Relaxed structures: LaFeO3

A uniaxial stress strained LaFeO3 along [0001]. Positive strain is tensile. The atoms and the rest of the lattice relaxed, so that the only stress is the imposed one.

LaFeO3 (R-3c), -1% uniaxial strain along [0001], spin-polarized, relaxed in r2SCAN:
{"group": "R-3c", "cell": {"a": 5.623, "c": 13.306}, "sites": [["Fe", "6b", 0, 0, 0], ["La", "6a", 0, 0, 0.25], ["O", "18e", 0, 0.427, 0.75]]}

LaFeO3 (R-3c), -1% uniaxial strain along [0001], spin-polarized, relaxed in PBEsol (doubtful):
{"group": "R-3c", "cell": {"a": 5.45, "c": 12.959}, "sites": [["Fe", "6b", 0, 0, 0], ["La", "6a", 0, 0, 0.25], ["O", "18e", 0, 0.4512, 0.75]]}

LaFeO3 (R-3c), -1% uniaxial strain along [0001], spin-polarized, relaxed in r2SCAN+rVV10:
{"group": "R-3c", "cell": {"a": 5.602, "c": 13.238}, "sites": [["Fe", "6b", 0, 0, 0], ["La", "6a", 0, 0, 0.25], ["O", "18e", 0, 0.4291, 0.75]]}

LaFeO3 (R-3c), -2% uniaxial strain along [0001], spin-polarized, relaxed in r2SCAN:
{"group": "R-3c", "cell": {"a": 5.636, "c": 13.172}, "sites": [["Fe", "6b", 0, 0, 0], ["La", "6a", 0, 0, 0.25], ["O", "18e", 0, 0.4265, 0.75]]}

LaFeO3 (R-3c), -2% uniaxial strain along [0001], spin-polarized, relaxed in PBEsol (doubtful):
{"group": "R-3c", "cell": {"a": 5.466, "c": 12.828}, "sites": [["Fe", "6b", 0, 0, 0], ["La", "6a", 0, 0, 0.25], ["O", "18e", 0, 0.4502, 0.75]]}

LaFeO3 (R-3c), -2% uniaxial strain along [0001], spin-polarized, relaxed in r2SCAN+rVV10:
{"group": "R-3c", "cell": {"a": 5.611, "c": 13.104}, "sites": [["Fe", "6b", 0, 0, 0], ["La", "6a", 0, 0, 0.25], ["O", "18e", 0, 0.4294, 0.75]]}

LaFeO3 (R-3c), -3% uniaxial strain along [0001], spin-polarized, relaxed in r2SCAN:
{"group": "R-3c", "cell": {"a": 5.647, "c": 13.037}, "sites": [["Fe", "6b", 0, 0, 0], ["La", "6a", 0, 0, 0.25], ["O", "18e", 0, 0.4265, 0.75]]}

LaFeO3 (R-3c), -3% uniaxial strain along [0001], spin-polarized, relaxed in PBEsol (doubtful):
{"group": "R-3c", "cell": {"a": 5.482, "c": 12.697}, "sites": [["Fe", "6b", 0, 0, 0], ["La", "6a", 0, 0, 0.25], ["O", "18e", 0, 0.4492, 0.75]]}

LaFeO3 (R-3c), -3% uniaxial strain along [0001], spin-polarized, relaxed in r2SCAN+rVV10:
{"group": "R-3c", "cell": {"a": 5.62, "c": 12.971}, "sites": [["Fe", "6b", 0, 0, 0], ["La", "6a", 0, 0, 0.25], ["O", "18e", 0, 0.4299, 0.75]]}

LaFeO3 (R-3c), -3% uniaxial strain along [0001], other dimensions held, spin-polarized, relaxed in r2SCAN:
{"group": "R-3c", "cell": {"a": 5.611, "c": 13.037}, "sites": [["Fe", "6b", 0, 0, 0], ["La", "6a", 0, 0, 0.25], ["O", "18e", 0, 0.4296, 0.75]]}

LaFeO3 (R-3c), -3% uniaxial strain along [0001], other dimensions held, spin-polarized, relaxed in PBEsol (doubtful):
{"group": "R-3c", "cell": {"a": 5.432, "c": 12.697}, "sites": [["Fe", "6b", 0, 0, 0], ["La", "6a", 0, 0, 0.25], ["O", "18e", 0, 0.4532, 0.75]]}

LaFeO3 (R-3c), -3% uniaxial strain along [0001], other dimensions held, spin-polarized, relaxed in r2SCAN+rVV10:
{"group": "R-3c", "cell": {"a": 5.59, "c": 12.971}, "sites": [["Fe", "6b", 0, 0, 0], ["La", "6a", 0, 0, 0.25], ["O", "18e", 0, 0.432, 0.75]]}
